Relaxed structures: Rb2TeO3

Biaxial strain was applied to Rb2TeO3 in the (0001) plane. Positive strain is tensile. The atoms and the rest of the lattice relaxed, so that the only stress is the imposed one.

Rb2TeO3 (P321), relaxed in HSE06 (our DFT code):
{"group": "P321", "cell": {"a": 6.566, "c": 7.593}, "sites": [["O", "6g", 0.1263, 0.3865, 0.7667], ["Rb", "1a", 0, 0, 0], ["Rb", "1b", 0, 0, 0.5], ["Rb", "2d", "1/3", "2/3", 0.1312], ["Te", "2d", "1/3", "2/3", 0.6575]]}

Rb2TeO3 (P321), relaxed in optB86b-vdW (VASP):
{"group": "P321", "cell": {"a": 6.502, "c": 7.421}, "sites": [["O", "6g", 0.1184, 0.3817, 0.7628], ["Rb", "1a", 0, 0, 0], ["Rb", "1b", 0, 0, 0.5], ["Rb", "2d", "1/3", "2/3", 0.1256], ["Te", "2d", "1/3", "2/3", 0.6461]]}

Rb2TeO3 (P321), relaxed in r2SCAN+SOC (our DFT code):
{"group": "P321", "cell": {"a": 6.515, "c": 7.501}, "sites": [["O", "6g", 0.1255, 0.3837, 0.7658], ["Rb", "1a", 0, 0, 0], ["Rb", "1b", 0, 0, 0.5], ["Rb", "2d", "1/3", "2/3", 0.1283], ["Te", "2d", "1/3", "2/3", 0.6525]]}

Rb2TeO3 (P321), relaxed in r2SCAN-L (VASP):
{"group": "P321", "cell": {"a": 6.497, "c": 7.451}, "sites": [["O", "6g", 0.1228, 0.3823, 0.7655], ["Rb", "1a", 0, 0, 0], ["Rb", "1b", 0, 0, 0.5], ["Rb", "2d", "1/3", "2/3", 0.128], ["Te", "2d", "1/3", "2/3", 0.6504]]}

Rb2TeO3 (P321), relaxed in HISS (our DFT code):
{"group": "P321", "cell": {"a": 6.509, "c": 7.506}, "sites": [["O", "6g", 0.125, 0.3874, 0.7648], ["Rb", "1a", 0, 0, 0], ["Rb", "1b", 0, 0, 0.5], ["Rb", "2d", "1/3", "2/3", 0.1291], ["Te", "2d", "1/3", "2/3", 0.6548]]}

Rb2TeO3 (P321), -1.5% biaxial strain in the (0001) plane, relaxed in HSE06 (our DFT code):
{"group": "P321", "cell": {"a": 6.467, "c": 7.67}, "sites": [["O", "6g", 0.1225, 0.3833, 0.7659], ["Rb", "1a", 0, 0, 0], ["Rb", "1b", 0, 0, 0.5], ["Rb", "2d", "1/3", "2/3", 0.1302], ["Te", "2d", "1/3", "2/3", 0.6574]]}

Rb2TeO3 (P321), -1.5% biaxial strain in the (0001) plane, relaxed in PBEsol (our DFT code):
{"group": "P321", "cell": {"a": 6.395, "c": 7.514}, "sites": [["O", "6g", 0.1156, 0.3791, 0.7644], ["Rb", "1a", 0, 0, 0], ["Rb", "1b", 0, 0, 0.5], ["Rb", "2d", "1/3", "2/3", 0.1269], ["Te", "2d", "1/3", "2/3", 0.651]]}

Rb2TeO3 (P321), -1.5% biaxial strain in the (0001) plane, relaxed in r2SCAN (our DFT code):
{"group": "P321", "cell": {"a": 6.417, "c": 7.58}, "sites": [["O", "6g", 0.122, 0.3805, 0.7649], ["Rb", "1a", 0, 0, 0], ["Rb", "1b", 0, 0, 0.5], ["Rb", "2d", "1/3", "2/3", 0.1269], ["Te", "2d", "1/3", "2/3", 0.6524]]}

Rb2TeO3 (P321), -1.5% biaxial strain in the (0001) plane, relaxed in r2SCAN+SOC (our DFT code):
{"group": "P321", "cell": {"a": 6.418, "c": 7.58}, "sites": [["O", "6g", 0.122, 0.3805, 0.765], ["Rb", "1a", 0, 0, 0], ["Rb", "1b", 0, 0, 0.5], ["Rb", "2d", "1/3", "2/3", 0.1269], ["Te", "2d", "1/3", "2/3", 0.6524]]}

Rb2TeO3 (P321), -1.5% biaxial strain in the (0001) plane, relaxed in r2SCAN-L (VASP):
{"group": "P321", "cell": {"a": 6.4, "c": 7.533}, "sites": [["O", "6g", 0.1196, 0.379, 0.7648], ["Rb", "1a", 0, 0, 0], ["Rb", "1b", 0, 0, 0.5], ["Rb", "2d", "1/3", "2/3", 0.1263], ["Te", "2d", "1/3", "2/3", 0.6504]]}

Rb2TeO3 (P321), -1.5% biaxial strain in the (0001) plane, relaxed in HISS (our DFT code):
{"group": "P321", "cell": {"a": 6.412, "c": 7.579}, "sites": [["O", "6g", 0.1215, 0.3842, 0.764], ["Rb", "1a", 0, 0, 0], ["Rb", "1b", 0, 0, 0.5], ["Rb", "2d", "1/3", "2/3", 0.128], ["Te", "2d", "1/3", "2/3", 0.6546]]}

Rb2TeO3 (P321), -0.75% biaxial strain in the (0001) plane, relaxed in HSE06 (our DFT code):
{"group": "P321", "cell": {"a": 6.516, "c": 7.629}, "sites": [["O", "6g", 0.1243, 0.3849, 0.7662], ["Rb", "1a", 0, 0, 0], ["Rb", "1b", 0, 0, 0.5], ["Rb", "2d", "1/3", "2/3", 0.1307], ["Te", "2d", "1/3", "2/3", 0.6573]]}

Rb2TeO3 (P321), -0.75% biaxial strain in the (0001) plane, relaxed in PBEsol (our DFT code):
{"group": "P321", "cell": {"a": 6.444, "c": 7.475}, "sites": [["O", "6g", 0.1173, 0.3807, 0.7648], ["Rb", "1a", 0, 0, 0], ["Rb", "1b", 0, 0, 0.5], ["Rb", "2d", "1/3", "2/3", 0.1277], ["Te", "2d", "1/3", "2/3", 0.6511]]}

Rb2TeO3 (P321), -0.75% biaxial strain in the (0001) plane, relaxed in r2SCAN (our DFT code):
{"group": "P321", "cell": {"a": 6.466, "c": 7.539}, "sites": [["O", "6g", 0.1236, 0.3822, 0.7653], ["Rb", "1a", 0, 0, 0], ["Rb", "1b", 0, 0, 0.5], ["Rb", "2d", "1/3", "2/3", 0.1276], ["Te", "2d", "1/3", "2/3", 0.6524]]}

Rb2TeO3 (P321), -0.75% biaxial strain in the (0001) plane, relaxed in r2SCAN+SOC (our DFT code):
{"group": "P321", "cell": {"a": 6.466, "c": 7.538}, "sites": [["O", "6g", 0.1237, 0.3822, 0.7654], ["Rb", "1a", 0, 0, 0], ["Rb", "1b", 0, 0, 0.5], ["Rb", "2d", "1/3", "2/3", 0.1276], ["Te", "2d", "1/3", "2/3", 0.6524]]}

Rb2TeO3 (P321), -0.75% biaxial strain in the (0001) plane, relaxed in r2SCAN-L (VASP):
{"group": "P321", "cell": {"a": 6.449, "c": 7.488}, "sites": [["O", "6g", 0.1211, 0.3807, 0.7651], ["Rb", "1a", 0, 0, 0], ["Rb", "1b", 0, 0, 0.5], ["Rb", "2d", "1/3", "2/3", 0.1272], ["Te", "2d", "1/3", "2/3", 0.6503]]}

Rb2TeO3 (P321), -0.75% biaxial strain in the (0001) plane, relaxed in HISS (our DFT code):
{"group": "P321", "cell": {"a": 6.461, "c": 7.541}, "sites": [["O", "6g", 0.1231, 0.3858, 0.7644], ["Rb", "1a", 0, 0, 0], ["Rb", "1b", 0, 0, 0.5], ["Rb", "2d", "1/3", "2/3", 0.1287], ["Te", "2d", "1/3", "2/3", 0.6547]]}

Rb2TeO3 (P321), +0.75% biaxial strain in the (0001) plane, relaxed in HSE06 (our DFT code):
{"group": "P321", "cell": {"a": 6.615, "c": 7.56}, "sites": [["O", "6g", 0.1284, 0.388, 0.7671], ["Rb", "1a", 0, 0, 0], ["Rb", "1b", 0, 0, 0.5], ["Rb", "2d", "1/3", "2/3", 0.1316], ["Te", "2d", "1/3", "2/3", 0.6576]]}

Rb2TeO3 (P321), +0.75% biaxial strain in the (0001) plane, relaxed in PBEsol (our DFT code):
{"group": "P321", "cell": {"a": 6.541, "c": 7.408}, "sites": [["O", "6g", 0.1211, 0.3838, 0.7658], ["Rb", "1a", 0, 0, 0], ["Rb", "1b", 0, 0, 0.5], ["Rb", "2d", "1/3", "2/3", 0.129], ["Te", "2d", "1/3", "2/3", 0.6517]]}

Rb2TeO3 (P321), +0.75% biaxial strain in the (0001) plane, relaxed in r2SCAN (our DFT code):
{"group": "P321", "cell": {"a": 6.564, "c": 7.467}, "sites": [["O", "6g", 0.1273, 0.3853, 0.7661], ["Rb", "1a", 0, 0, 0], ["Rb", "1b", 0, 0, 0.5], ["Rb", "2d", "1/3", "2/3", 0.1289], ["Te", "2d", "1/3", "2/3", 0.6526]]}

Rb2TeO3 (P321), +0.75% biaxial strain in the (0001) plane, relaxed in r2SCAN+SOC (our DFT code):
{"group": "P321", "cell": {"a": 6.564, "c": 7.466}, "sites": [["O", "6g", 0.1275, 0.3852, 0.7662], ["Rb", "1a", 0, 0, 0], ["Rb", "1b", 0, 0, 0.5], ["Rb", "2d", "1/3", "2/3", 0.1288], ["Te", "2d", "1/3", "2/3", 0.6526]]}

Rb2TeO3 (P321), +0.75% biaxial strain in the (0001) plane, relaxed in r2SCAN-L (VASP):
{"group": "P321", "cell": {"a": 6.546, "c": 7.411}, "sites": [["O", "6g", 0.1248, 0.3838, 0.7659], ["Rb", "1a", 0, 0, 0], ["Rb", "1b", 0, 0, 0.5], ["Rb", "2d", "1/3", "2/3", 0.1286], ["Te", "2d", "1/3", "2/3", 0.6505]]}

Rb2TeO3 (P321), +0.75% biaxial strain in the (0001) plane, relaxed in HISS (our DFT code):
{"group": "P321", "cell": {"a": 6.559, "c": 7.473}, "sites": [["O", "6g", 0.1271, 0.3889, 0.7652], ["Rb", "1a", 0, 0, 0], ["Rb", "1b", 0, 0, 0.5], ["Rb", "2d", "1/3", "2/3", 0.1296], ["Te", "2d", "1/3", "2/3", 0.655]]}

Rb2TeO3 (P321), +1.5% biaxial strain in the (0001) plane, relaxed in HSE06 (our DFT code):
{"group": "P321", "cell": {"a": 6.664, "c": 7.527}, "sites": [["O", "6g", 0.1309, 0.3894, 0.7675], ["Rb", "1a", 0, 0, 0], ["Rb", "1b", 0, 0, 0.5], ["Rb", "2d", "1/3", "2/3", 0.1317], ["Te", "2d", "1/3", "2/3", 0.6577]]}

Rb2TeO3 (P321), +1.5% biaxial strain in the (0001) plane, relaxed in PBEsol (our DFT code):
{"group": "P321", "cell": {"a": 6.59, "c": 7.379}, "sites": [["O", "6g", 0.1233, 0.3852, 0.7664], ["Rb", "1a", 0, 0, 0], ["Rb", "1b", 0, 0, 0.5], ["Rb", "2d", "1/3", "2/3", 0.1295], ["Te", "2d", "1/3", "2/3", 0.652]]}

Rb2TeO3 (P321), +1.5% biaxial strain in the (0001) plane, relaxed in r2SCAN (our DFT code):
{"group": "P321", "cell": {"a": 6.612, "c": 7.436}, "sites": [["O", "6g", 0.1292, 0.3868, 0.7666], ["Rb", "1a", 0, 0, 0], ["Rb", "1b", 0, 0, 0.5], ["Rb", "2d", "1/3", "2/3", 0.1293], ["Te", "2d", "1/3", "2/3", 0.6529]]}

Rb2TeO3 (P321), +1.5% biaxial strain in the (0001) plane, relaxed in optB86b-vdW (VASP):
{"group": "P321", "cell": {"a": 6.599, "c": 7.363}, "sites": [["O", "6g", 0.1226, 0.3844, 0.7639], ["Rb", "1a", 0, 0, 0], ["Rb", "1b", 0, 0, 0.5], ["Rb", "2d", "1/3", "2/3", 0.1272], ["Te", "2d", "1/3", "2/3", 0.6468]]}

Rb2TeO3 (P321), +1.5% biaxial strain in the (0001) plane, relaxed in r2SCAN+SOC (our DFT code):
{"group": "P321", "cell": {"a": 6.613, "c": 7.436}, "sites": [["O", "6g", 0.1297, 0.3867, 0.7667], ["Rb", "1a", 0, 0, 0], ["Rb", "1b", 0, 0, 0.5], ["Rb", "2d", "1/3", "2/3", 0.1293], ["Te", "2d", "1/3", "2/3", 0.6529]]}

Rb2TeO3 (P321), +1.5% biaxial strain in the (0001) plane, relaxed in r2SCAN-L (VASP):
{"group": "P321", "cell": {"a": 6.595, "c": 7.379}, "sites": [["O", "6g", 0.1268, 0.3852, 0.7664], ["Rb", "1a", 0, 0, 0], ["Rb", "1b", 0, 0, 0.5], ["Rb", "2d", "1/3", "2/3", 0.1292], ["Te", "2d", "1/3", "2/3", 0.6508]]}

Rb2TeO3 (P321), +1.5% biaxial strain in the (0001) plane, relaxed in HISS (our DFT code):
{"group": "P321", "cell": {"a": 6.608, "c": 7.444}, "sites": [["O", "6g", 0.1295, 0.3903, 0.7657], ["Rb", "1a", 0, 0, 0], ["Rb", "1b", 0, 0, 0.5], ["Rb", "2d", "1/3", "2/3", 0.1299], ["Te", "2d", "1/3", "2/3", 0.6552]]}

Rb2TeO3 (P321), +1.5% biaxial strain in the (0001) plane, other dimensions held, relaxed in HSE06 (our DFT code):
{"group": "P321", "cell": {"a": 6.664, "c": 7.594}, "sites": [["O", "6g", 0.1307, 0.3892, 0.7683], ["Rb", "1a", 0, 0, 0], ["Rb", "1b", 0, 0, 0.5], ["Rb", "2d", "1/3", "2/3", 0.1319], ["Te", "2d", "1/3", "2/3", 0.6596]]}

Rb2TeO3 (P321), +1.5% biaxial strain in the (0001) plane, other dimensions held, relaxed in PBEsol (our DFT code):
{"group": "P321", "cell": {"a": 6.59, "c": 7.439}, "sites": [["O", "6g", 0.1233, 0.3849, 0.767], ["Rb", "1a", 0, 0, 0], ["Rb", "1b", 0, 0, 0.5], ["Rb", "2d", "1/3", "2/3", 0.1298], ["Te", "2d", "1/3", "2/3", 0.6538]]}

Rb2TeO3 (P321), +1.5% biaxial strain in the (0001) plane, other dimensions held, relaxed in r2SCAN (our DFT code):
{"group": "P321", "cell": {"a": 6.612, "c": 7.502}, "sites": [["O", "6g", 0.1294, 0.3865, 0.7674], ["Rb", "1a", 0, 0, 0], ["Rb", "1b", 0, 0, 0.5], ["Rb", "2d", "1/3", "2/3", 0.1295], ["Te", "2d", "1/3", "2/3", 0.6549]]}

Rb2TeO3 (P321), +1.5% biaxial strain in the (0001) plane, other dimensions held, relaxed in r2SCAN+SOC (our DFT code):
{"group": "P321", "cell": {"a": 6.613, "c": 7.5}, "sites": [["O", "6g", 0.1298, 0.3864, 0.7674], ["Rb", "1a", 0, 0, 0], ["Rb", "1b", 0, 0, 0.5], ["Rb", "2d", "1/3", "2/3", 0.1295], ["Te", "2d", "1/3", "2/3", 0.6548]]}

Rb2TeO3 (P321), +1.5% biaxial strain in the (0001) plane, other dimensions held, relaxed in r2SCAN-L (VASP):
{"group": "P321", "cell": {"a": 6.595, "c": 7.45}, "sites": [["O", "6g", 0.127, 0.3849, 0.7673], ["Rb", "1a", 0, 0, 0], ["Rb", "1b", 0, 0, 0.5], ["Rb", "2d", "1/3", "2/3", 0.1294], ["Te", "2d", "1/3", "2/3", 0.653]]}

Rb2TeO3 (P321), +1.5% biaxial strain in the (0001) plane, other dimensions held, relaxed in HISS (our DFT code):
{"group": "P321", "cell": {"a": 6.608, "c": 7.505}, "sites": [["O", "6g", 0.1294, 0.3901, 0.7664], ["Rb", "1a", 0, 0, 0], ["Rb", "1b", 0, 0, 0.5], ["Rb", "2d", "1/3", "2/3", 0.13], ["Te", "2d", "1/3", "2/3", 0.657]]}
